Relaxed structures: PdTaNbS6

In a sheet of PdTaNbS6, every S atom was replaced by Se or Te. Each began in the structure of PdTaNbS6, and the atoms and the in-plane lattice relaxed within its symmetry.

A sheet of PdTaNbS6, relaxed in LDA (GPAW):
9
Lattice="9.0472 -0.0093 0 -0.5629 3.1509 0 0 0 16.6249" pbc="T T F"
S 1.397 0.25 6.49
S 6.587 2.803 7.042
S 4.269 0.763 7.056
Nb 2.326 2.041 7.869
Pd 0.006 0.001 8.315
Ta 6.152 1.099 8.759
S 1.897 0.339 9.593
S 4.216 2.379 9.58
S 7.086 2.892 10.137

A sheet of PdTaNbSe6, relaxed in LDA (GPAW):
9
Lattice="9.3927 -0.0006 0 -0.5813 3.2536 0 0 0 16.8933" pbc="T T F"
Se 1.422 0.254 6.495
Se 4.43 0.791 7.114
Se 6.861 2.904 7.051
Nb 2.371 2.102 8.011
Pd 0.007 0.001 8.449
Ta 6.434 1.15 8.888
Se 4.382 2.462 9.783
Se 1.951 0.348 9.856
Se 7.388 2.999 10.399

A sheet of PdTaNbTe6, relaxed in LDA (GPAW):
9
Lattice="9.9052 0.0015 0 -0.6122 3.4269 0 0 0 17.2369" pbc="T T F"
Te 1.453 0.26 6.488
Te 7.29 3.07 7.023
Te 4.647 0.83 7.191
Nb 2.42 2.2 8.214
Pd 0.008 0.001 8.622
Ta 6.867 1.227 9.036
Te 4.643 2.598 10.034
Te 2.003 0.358 10.234
Te 7.842 3.169 10.752

A sheet of PdTaNbSe6, held on the lattice of PdTaNbS6, relaxed in LDA (GPAW):
9
Lattice="9.0471 -0.0094 0 -0.5629 3.1508 0 0 0 16.6249" pbc="T T F"
Se 1.327 0.237 6.301
Se 4.287 0.766 6.937
Se 6.596 2.804 6.858
Nb 2.243 2.027 7.891
Pd 0.005 0.001 8.317
Ta 6.237 1.114 8.743
Se 4.198 2.376 9.684
Se 1.888 0.337 9.782
Se 7.156 2.904 10.33
